Relaxed structures: FeB2

Biaxial strain was applied to FeB2 in the (010) plane. Positive strain is tensile. The atoms and the rest of the lattice relaxed, so that the only stress is the imposed one.

FeB2 (Pnma), -2% biaxial strain in the (010) plane, relaxed in r2SCAN (VASP):
{"group": "Pnma", "cell": {"a": 4.697, "b": 4.824, "c": 3.641}, "sites": [["B", "8d", 0.1622, 0.0697, 0.3902], ["Fe", "4c", 0.0203, 0.25, 0.8752]]}

FeB2 (Pnma), -2% biaxial strain in the (010) plane, relaxed in PBEsol (VASP):
{"group": "Pnma", "cell": {"a": 4.682, "b": 4.824, "c": 3.629}, "sites": [["B", "8d", 0.1634, 0.0696, 0.3891], ["Fe", "4c", 0.0213, 0.25, 0.8754]]}

FeB2 (Pnma), -1% biaxial strain in the (010) plane, relaxed in r2SCAN (VASP):
{"group": "Pnma", "cell": {"a": 4.744, "b": 4.802, "c": 3.678}, "sites": [["B", "8d", 0.1618, 0.0693, 0.3916], ["Fe", "4c", 0.0199, 0.25, 0.8754]]}

FeB2 (Pnma), -1% biaxial strain in the (010) plane, relaxed in PBEsol (VASP):
{"group": "Pnma", "cell": {"a": 4.73, "b": 4.8, "c": 3.666}, "sites": [["B", "8d", 0.1631, 0.069, 0.3906], ["Fe", "4c", 0.021, 0.25, 0.8757]]}

FeB2 (Pnma), +1% biaxial strain in the (010) plane, relaxed in r2SCAN (VASP):
{"group": "Pnma", "cell": {"a": 4.84, "b": 4.763, "c": 3.752}, "sites": [["B", "8d", 0.1612, 0.0682, 0.3943], ["Fe", "4c", 0.0192, 0.25, 0.8754]]}

FeB2 (Pnma), +1% biaxial strain in the (010) plane, relaxed in PBEsol (VASP):
{"group": "Pnma", "cell": {"a": 4.826, "b": 4.757, "c": 3.74}, "sites": [["B", "8d", 0.1627, 0.0678, 0.3935], ["Fe", "4c", 0.0205, 0.25, 0.8761]]}

FeB2 (Pnma), +2% biaxial strain in the (010) plane, relaxed in r2SCAN (VASP):
{"group": "Pnma", "cell": {"a": 4.888, "b": 4.744, "c": 3.79}, "sites": [["B", "8d", 0.1609, 0.0677, 0.3956], ["Fe", "4c", 0.0188, 0.25, 0.8753]]}

FeB2 (Pnma), +2% biaxial strain in the (010) plane, relaxed in PBEsol (VASP):
{"group": "Pnma", "cell": {"a": 4.873, "b": 4.736, "c": 3.777}, "sites": [["B", "8d", 0.1625, 0.0671, 0.3949], ["Fe", "4c", 0.0203, 0.25, 0.8761]]}

FeB2 (Pnma), +2% biaxial strain in the (010) plane, other dimensions held, relaxed in r2SCAN (VASP):
{"group": "Pnma", "cell": {"a": 4.888, "b": 4.782, "c": 3.79}, "sites": [["B", "8d", 0.1604, 0.0683, 0.3952], ["Fe", "4c", 0.0181, 0.25, 0.8749]]}

FeB2 (Pnma), +2% biaxial strain in the (010) plane, other dimensions held, relaxed in PBEsol (VASP):
{"group": "Pnma", "cell": {"a": 4.873, "b": 4.778, "c": 3.777}, "sites": [["B", "8d", 0.1622, 0.0678, 0.3944], ["Fe", "4c", 0.0197, 0.25, 0.8756]]}
